Crystal record: RhCo5 (P4/mmm)

RhCo5 was modelled from RhCu5 (P4/mmm) by replacing Cu by Co.

Method
Structure relaxed by r2SCAN in our DFT code. Relaxed separately: the hybrid HSE06 (our DFT code), PBEsol (our DFT code) and the machine-learned potential SevenNet-l3i5.

Computing times, on virtual CPUs of a shared AMD EPYC server
Method | k-points | One run
r2SCAN (our DFT code) | 16×16×4 | 2.4 min on 1 CPU
PBEsol (our DFT code) | 16×16×4 | 66 s on 1 CPU
TM (VASP) | 16×16×4 | not given
r2SCAN+rVV10 (our DFT code) | 16×16×4 | 80 s on 1 CPU
HSE06 (our DFT code) | 13×13×3 | 58 s on 8 CPUs
SevenNet-l3i5 | n/a | under 1 s on 1 CPU
PBEsol+DMFT (w2dynamics) | 18×18×4 | not given
One run is the wall time to compute the 6-atom cell from scratch, at fixed geometry with those k-points, plus any analysis of its bands, orbitals and charges, which differs between methods. DMFT's k-points and times are for primitive cells, which can have fewer atoms, and one run covers its bands and all the iterations of its loop.

r2SCAN tends to overstate a metal's moments. HSE06 tends to make a metal's bands too wide and its moments too large, so a GGA is often nearer to measurement. The density of states is a broadened average over interpolated bands, and can be 20% or more from the value at the Fermi level itself. Bulk RhCo5 was computed with parallel spins. At its relaxed geometry under PBEsol, one antiparallel start ends within 15 meV per magnetic atom, so the true order is left open.

Structure
The crystal is tetragonal (P4/mmm). Its primitive cell in POSCAR format:
RhCo5
1.0
2.5647 0 0
0 2.5647 0
0 0 10.4682
Co Rh
5 1
Direct
0.5 0.5 0.5
0 0 0.3398
0 0 0.6602
0.5 0.5 0.179
0.5 0.5 0.821
0 0 0

Properties
Formation energy (eV/atom): r2SCAN gives 0.002, HSE06 gives −0.154, PBEsol gives 0.063, SevenNet-l3i5 gives 0.000
Spin moment per atom (μB): r2SCAN gives 1.71, HSE06 gives 1.74, PBEsol gives 1.46
Volume per atom (Å³): r2SCAN gives 11.48, HSE06 gives 11.90, PBEsol gives 11.06, SevenNet-l3i5 gives 11.43
Bulk modulus (GPa): PBEsol gives 239, SevenNet-l3i5 gives 226
Density of states at E_F (states/eV per atom): r2SCAN gives 0.79, HSE06 gives 0.49, PBEsol gives 1.30
Shear modulus (GPa): PBEsol gives 112, SevenNet-l3i5 gives 74
Debye temperature from elasticity (K): PBEsol gives 502, SevenNet-l3i5 gives 412
Highest phonon at Γ (cm⁻¹): r2SCAN gives 271, HSE06 gives 299, PBEsol gives 269, SevenNet-l3i5 gives 242

It has no band gap in r2SCAN, and the states at the Fermi level are mainly Co d. It has none in HSE06 either. Dynamical mean-field theory (PBEsol+DMFT in w2dynamics; U = 7.3 eV and J = 0.88 eV on Co d; U = 4.5 eV and J = 0.67 eV on Rh d) describes the paramagnet at 600 K. Such results depend on U and J. The paramagnet is a Fermi liquid. It has a mass enhancement of 2.5 and unscreened d moments of up to 0.9 μB.

Stability
At 0 K, r2SCAN finds no imaginary vibration at the zone centre.